Relaxed structures: Ba3Al2Si2

Films of Ba3Al2Si2 with (100) faces were cut to different thicknesses. Each has the bulk's composition, and bare surfaces. The in-plane lattice was held at the bulk's, and all atoms relaxed.

Ba3Al2Si2 (Immm), relaxed in PBEsol (GPAW):
{"group": "Immm", "cell": {"a": 4.264, "b": 5.026, "c": 19.868}, "sites": [["Al", "4i", 0, 0, 0.0657], ["Ba", "2c", 0, 0, 0.5], ["Ba", "4j", 0, 0.5, 0.1859], ["Si", "4j", 0, 0.5, 0.3658]]}

The (100) surface of Ba3Al2Si2 (Immm), 4.3 Å film, relaxed in PBEsol (GPAW):
14
Lattice="19.8667 0 0 0 5.0266 0 0 0 15.1274" pbc="T T F"
Al 8.655 2.513 5.983
Al 11.211 2.513 5.983
Ba 5.979 0 6.167
Ba 13.888 0 6.167
Ba 0 2.513 6.87
Si 2.7 0 7.261
Si 17.166 0 7.261
Si 7.233 2.513 7.866
Si 12.634 2.513 7.866
Ba 9.933 0 8.258
Ba 3.954 2.513 8.96
Ba 15.913 2.513 8.96
Al 1.278 0 9.145
Al 18.589 0 9.145

The (100) surface of Ba3Al2Si2 (Immm), 6.4 Å film, relaxed in PBEsol (GPAW):
21
Lattice="19.8667 0 0 0 5.0266 0 0 0 17.2548" pbc="T T F"
Ba 0 2.513 6.324
Ba 6.109 0 6.451
Ba 13.757 0 6.451
Si 2.736 0 6.736
Si 17.131 0 6.736
Al 8.63 2.513 6.836
Al 11.237 2.513 6.836
Al 1.233 0 8.627
Ba 9.933 0 8.627
Al 18.634 0 8.627
Ba 3.573 2.513 8.627
Si 6.911 2.513 8.627
Si 12.955 2.513 8.627
Ba 16.293 2.513 8.627
Al 8.63 2.513 10.419
Al 11.237 2.513 10.419
Si 2.736 0 10.518
Si 17.131 0 10.518
Ba 6.109 0 10.803
Ba 13.757 0 10.803
Ba 0 2.513 10.931

The (100) surface of Ba3Al2Si2 (Immm), 8.5 Å film, relaxed in PBEsol (GPAW):
28
Lattice="19.8667 0 0 0 5.0266 0 0 0 19.3822" pbc="T T F"
Al 8.628 2.513 6.074
Al 11.239 2.513 6.074
Ba 5.87 0 6.165
Ba 13.996 0 6.165
Ba 0 2.513 6.849
Si 2.637 0 7.254
Si 17.229 0 7.254
Ba 9.933 0 8.025
Si 7.119 2.513 8.055
Si 12.747 2.513 8.055
Ba 3.718 2.513 9.05
Ba 16.149 2.513 9.05
Al 1.299 0 9.268
Al 18.568 0 9.268
Al 8.635 2.513 10.114
Al 11.232 2.513 10.114
Ba 6.215 0 10.332
Ba 13.651 0 10.332
Si 2.814 0 11.327
Si 17.053 0 11.327
Ba 0 2.513 11.357
Si 7.296 2.513 12.128
Si 12.571 2.513 12.128
Ba 9.933 0 12.533
Ba 4.063 2.513 13.218
Ba 15.804 2.513 13.218
Al 1.305 0 13.308
Al 18.561 0 13.308

The (100) surface of Ba3Al2Si2 (Immm), 10.6 Å film, relaxed in PBEsol (GPAW):
35
Lattice="19.8667 0 0 0 5.0266 0 0 0 21.5096" pbc="T T F"
Ba 0 2.513 6.134
Ba 6.127 0 6.343
Ba 13.74 0 6.343
Si 2.671 0 6.604
Si 17.195 0 6.604
Al 8.629 2.513 6.571
Al 11.238 2.513 6.571
Al 1.305 0 8.581
Ba 9.933 0 8.625
Al 18.561 0 8.581
Ba 3.635 2.513 8.584
Si 7.209 2.513 8.619
Si 12.658 2.513 8.619
Ba 16.231 2.513 8.584
Si 2.578 0 10.755
Ba 6.144 0 10.755
Ba 13.723 0 10.755
Si 17.289 0 10.755
Ba 0 2.513 10.755
Al 8.61 2.513 10.755
Al 11.257 2.513 10.755
Al 1.305 0 12.929
Ba 9.933 0 12.884
Al 18.561 0 12.929
Ba 3.635 2.513 12.925
Si 7.209 2.513 12.891
Si 12.658 2.513 12.891
Ba 16.231 2.513 12.925
Si 2.671 0 14.906
Si 17.195 0 14.906
Al 8.629 2.513 14.938
Al 11.238 2.513 14.938
Ba 6.127 0 15.166
Ba 13.74 0 15.166
Ba 0 2.513 15.376
